Relaxed structures: Ir8Cu

Films of Ir8Cu with (110) faces were cut to different thicknesses. Each has the bulk's composition, and bare surfaces. Indices refer to the conventional cell of the ordered crystal (I4/mmm). On the cubic axes of the simpler crystal in which Cu and Ir aren't told apart, (110) is of the type {100}. The in-plane lattice was held at the bulk's, and all atoms relaxed.

The (110) surface of Ir8Cu (I4/mmm), 5.7 Å film, relaxed in r2SCAN:
9
Lattice="6.0507 0.0002 0 -1.213 3.634 0 0 0 16.8711" pbc="T T F"
Ir 0 0 6.644
Ir 3.665 1.223 6.623
Ir 1.172 2.411 6.623
Ir 1.831 0.611 8.436
Cu -0.606 1.817 8.436
Ir 3.007 3.023 8.436
Ir 0 0 10.227
Ir 3.665 1.223 10.248
Ir 1.172 2.411 10.248

The (110) surface of Ir8Cu (I4/mmm), 5.7 Å film, relaxed in PBEsol:
9
Lattice="6.0275 0.0001 0 -1.2084 3.6202 0 0 0 16.8711" pbc="T T F"
Ir 0 0 6.647
Ir 3.652 1.219 6.625
Ir 1.167 2.401 6.625
Ir 1.828 0.61 8.436
Cu -0.604 1.81 8.436
Ir 2.991 3.01 8.436
Ir 0 0 10.224
Ir 3.652 1.219 10.246
Ir 1.167 2.401 10.246

The (110) surface of Ir8Cu (I4/mmm), 11.4 Å film, relaxed in r2SCAN:
18
Lattice="6.0507 0.0002 0 -1.213 3.634 0 0 0 22.5883" pbc="T T F"
Ir 0 0 6.64
Ir 3.688 1.231 6.607
Ir 1.149 2.403 6.607
Ir 1.842 0.615 8.388
Ir 2.996 3.019 8.388
Cu -0.606 1.817 8.501
Ir 3.614 1.206 10.338
Ir 1.224 2.428 10.338
Ir 0 0 10.358
Ir -0.606 1.817 12.23
Ir 1.83 0.611 12.25
Ir 3.008 3.023 12.25
Cu 0 0 14.087
Ir 3.602 1.202 14.2
Ir 1.236 2.432 14.2
Ir -0.606 1.817 15.948
Ir 1.756 0.586 15.981
Ir 3.082 3.048 15.981

The (110) surface of Ir8Cu (I4/mmm), 11.4 Å film, relaxed in PBEsol:
18
Lattice="6.0275 0.0001 0 -1.2084 3.6202 0 0 0 22.5883" pbc="T T F"
Ir 0 0 6.65
Ir 3.67 1.225 6.619
Ir 1.149 2.395 6.619
Ir 1.835 0.613 8.403
Ir 2.984 3.008 8.403
Cu -0.604 1.81 8.5
Ir 3.603 1.202 10.342
Ir 1.217 2.418 10.342
Ir 0 0 10.359
Ir 1.821 0.608 12.247
Ir -0.604 1.81 12.229
Ir 2.998 3.013 12.247
Cu 0 0 14.088
Ir 3.588 1.198 14.185
Ir 1.231 2.423 14.185
Ir -0.604 1.81 15.938
Ir 1.753 0.585 15.969
Ir 3.066 3.035 15.969

The (110) surface of Ir8Cu (I4/mmm), 17.2 Å film, relaxed in r2SCAN:
27
Lattice="6.0507 0.0002 0 -1.213 3.634 0 0 0 28.3055" pbc="T T F"
Ir 0 0 6.639
Ir 3.692 1.232 6.594
Ir 1.146 2.402 6.594
Ir 1.85 0.617 8.373
Ir 2.988 3.017 8.373
Cu -0.606 1.817 8.496
Ir 0 0 10.34
Ir 3.617 1.207 10.335
Ir 1.221 2.427 10.335
Ir 1.815 0.606 12.245
Ir -0.606 1.817 12.202
Ir 3.023 3.028 12.245
Cu 0 0 14.153
Ir 3.607 1.204 14.153
Ir 1.231 2.43 14.153
Ir 1.815 0.606 16.06
Ir -0.606 1.817 16.104
Ir 3.023 3.028 16.06
Ir 0 0 17.966
Ir 3.617 1.207 17.97
Ir 1.221 2.427 17.97
Cu -0.606 1.817 19.81
Ir 1.85 0.617 19.933
Ir 2.988 3.017 19.933
Ir 0 0 21.666
Ir 3.692 1.232 21.711
Ir 1.146 2.402 21.711

The (110) surface of Ir8Cu (I4/mmm), 17.2 Å film, relaxed in PBEsol:
27
Lattice="6.0275 0.0001 0 -1.2084 3.6202 0 0 0 28.3055" pbc="T T F"
Ir 3.674 1.226 6.617
Ir 1.145 2.394 6.617
Ir 0 0 6.661
Ir 1.841 0.614 8.4
Ir 2.979 3.006 8.4
Cu -0.604 1.81 8.505
Ir 3.604 1.203 10.348
Ir 1.215 2.417 10.348
Ir 0 0 10.352
Ir -0.604 1.81 12.214
Ir 1.808 0.604 12.251
Ir 3.011 3.017 12.251
Cu 0 0 14.153
Ir 3.594 1.2 14.153
Ir 1.225 2.421 14.153
Ir 1.808 0.604 16.054
Ir -0.604 1.81 16.092
Ir 3.011 3.017 16.054
Ir 0 0 17.953
Ir 3.604 1.203 17.958
Ir 1.215 2.417 17.958
Cu -0.604 1.81 19.8
Ir 1.841 0.614 19.905
Ir 2.979 3.006 19.905
Ir 0 0 21.645
Ir 3.674 1.226 21.688
Ir 1.145 2.394 21.688

The (110) surface of Ir8Cu (I4/mmm), 22.9 Å film, relaxed in r2SCAN:
36
Lattice="6.0507 0.0002 0 -1.213 3.634 0 0 0 34.0227" pbc="T T F"
Ir 0 0 6.628
Ir 3.693 1.233 6.581
Ir 1.144 2.401 6.581
Ir 1.852 0.618 8.361
Ir 2.986 3.016 8.361
Cu -0.606 1.817 8.484
Ir 0 0 10.332
Ir 3.618 1.208 10.323
Ir 1.22 2.427 10.323
Ir 1.816 0.606 12.234
Ir -0.606 1.817 12.193
Ir 3.022 3.028 12.234
Cu 0 0 14.144
Ir 3.603 1.203 14.14
Ir 1.235 2.432 14.14
Ir 1.814 0.605 16.053
Ir -0.606 1.817 16.087
Ir 3.024 3.029 16.053
Ir 0 0 17.936
Ir 3.631 1.212 17.97
Ir 1.207 2.422 17.97
Ir 1.841 0.615 19.883
Cu -0.606 1.817 19.879
Ir 2.997 3.02 19.883
Ir 0 0 21.83
Ir 3.628 1.211 21.789
Ir 1.21 2.423 21.789
Ir 1.826 0.61 23.7
Ir -0.606 1.817 23.691
Ir 3.012 3.025 23.7
Cu 0 0 25.539
Ir 3.592 1.199 25.661
Ir 1.246 2.435 25.661
Ir 1.751 0.584 27.441
Ir -0.606 1.817 27.394
Ir 3.087 3.05 27.441

The (110) surface of Ir8Cu (I4/mmm), 22.9 Å film, relaxed in PBEsol:
36
Lattice="6.0275 0.0001 0 -1.2084 3.6202 0 0 0 34.0227" pbc="T T F"
Ir 3.675 1.227 6.617
Ir 1.144 2.394 6.617
Ir 0 0 6.661
Ir 1.842 0.615 8.4
Ir 2.977 3.005 8.4
Cu -0.604 1.81 8.505
Ir 3.605 1.203 10.347
Ir 1.214 2.417 10.347
Ir 0 0 10.356
Ir -0.604 1.81 12.216
Ir 1.809 0.604 12.251
Ir 3.01 3.016 12.251
Cu 0 0 14.155
Ir 3.591 1.199 14.151
Ir 1.228 2.422 14.151
Ir 1.807 0.603 16.057
Ir -0.604 1.81 16.087
Ir 3.012 3.017 16.057
Ir 0 0 17.936
Ir 3.616 1.207 17.965
Ir 1.203 2.413 17.965
Ir 1.832 0.611 19.871
Cu -0.604 1.81 19.868
Ir 2.987 3.009 19.871
Ir 0 0 21.807
Ir 3.614 1.206 21.772
Ir 1.205 2.414 21.772
Ir 1.818 0.607 23.676
Ir -0.604 1.81 23.666
Ir 3.001 3.014 23.676
Cu 0 0 25.517
Ir 3.581 1.195 25.623
Ir 1.238 2.425 25.623
Ir 1.749 0.584 27.406
Ir -0.604 1.81 27.362
Ir 3.071 3.037 27.406
